Relaxed structures: YSi2TaO8

A uniaxial stress strained YSi2TaO8 along [100]. Positive strain is tensile. The atoms and the rest of the lattice relaxed, so that the only stress is the imposed one.

YSi2TaO8 (I-4m2), -2% uniaxial strain along [100], relaxed in PBE (VASP):
{"group": "Imm2", "cell": {"a": 6.593, "b": 6.735, "c": 6.021}, "sites": [["O", "4c", 0.1747, 0.5, 0.4401], ["O", "4c", 0.1953, 0, 0.3312], ["O", "4d", 0, 0.1945, 0.669], ["O", "4d", 0, 0.326, 0.059], ["Si", "2a", 0, 0, 0.5027], ["Si", "2b", 0, 0.5, 0.2478], ["Ta", "2b", 0, 0.5, 0.7491], ["Y", "2a", 0, 0, 0.0017]]}

YSi2TaO8 (I-4m2), -1% uniaxial strain along [100], relaxed in PBE (VASP):
{"group": "Imm2", "cell": {"a": 6.66, "b": 6.731, "c": 6.003}, "sites": [["O", "4c", 0.1742, 0.5, 0.4408], ["O", "4c", 0.1949, 0, 0.3311], ["O", "4d", 0, 0.1944, 0.669], ["O", "4d", 0, 0.3262, 0.0588], ["Si", "2a", 0, 0, 0.5013], ["Si", "2b", 0, 0.5, 0.249], ["Ta", "2b", 0, 0.5, 0.7496], ["Y", "2a", 0, 0, 0.0007]]}

YSi2TaO8 (I-4m2), +1% uniaxial strain along [100], relaxed in PBE (VASP):
{"group": "Imm2", "cell": {"a": 6.724, "b": 6.795, "c": 5.971}, "sites": [["O", "4c", 0.1734, 0.5, 0.4418], ["O", "4c", 0.1943, 0, 0.331], ["O", "4d", 0, 0.1937, 0.669], ["O", "4d", 0, 0.3271, 0.0579], ["Si", "2a", 0, 0, 0.5012], ["Si", "2b", 0, 0.5, 0.2491], ["Ta", "2b", 0, 0.5, 0.7498], ["Y", "2a", 0, 0, 0.0006]]}

YSi2TaO8 (I-4m2), +2% uniaxial strain along [100], relaxed in PBE (VASP):
{"group": "Imm2", "cell": {"a": 6.721, "b": 6.862, "c": 5.957}, "sites": [["O", "4c", 0.1731, 0.5, 0.4421], ["O", "4c", 0.1943, 0, 0.3309], ["O", "4d", 0, 0.1929, 0.669], ["O", "4d", 0, 0.3279, 0.0573], ["Si", "2a", 0, 0, 0.5022], ["Si", "2b", 0, 0.5, 0.2482], ["Ta", "2b", 0, 0.5, 0.7498], ["Y", "2a", 0, 0, 0.0009]]}

YSi2TaO8 (I-4m2), +2% uniaxial strain along [100], other dimensions held, relaxed in PBE (VASP):
{"group": "Imm2", "cell": {"a": 6.728, "b": 6.862, "c": 5.987}, "sites": [["O", "4c", 0.1729, 0.5, 0.442], ["O", "4c", 0.1941, 0, 0.3308], ["O", "4d", 0, 0.1927, 0.6691], ["O", "4d", 0, 0.3281, 0.0575], ["Si", "2a", 0, 0, 0.5021], ["Si", "2b", 0, 0.5, 0.2483], ["Ta", "2b", 0, 0.5, 0.7498], ["Y", "2a", 0, 0, 0.0009]]}
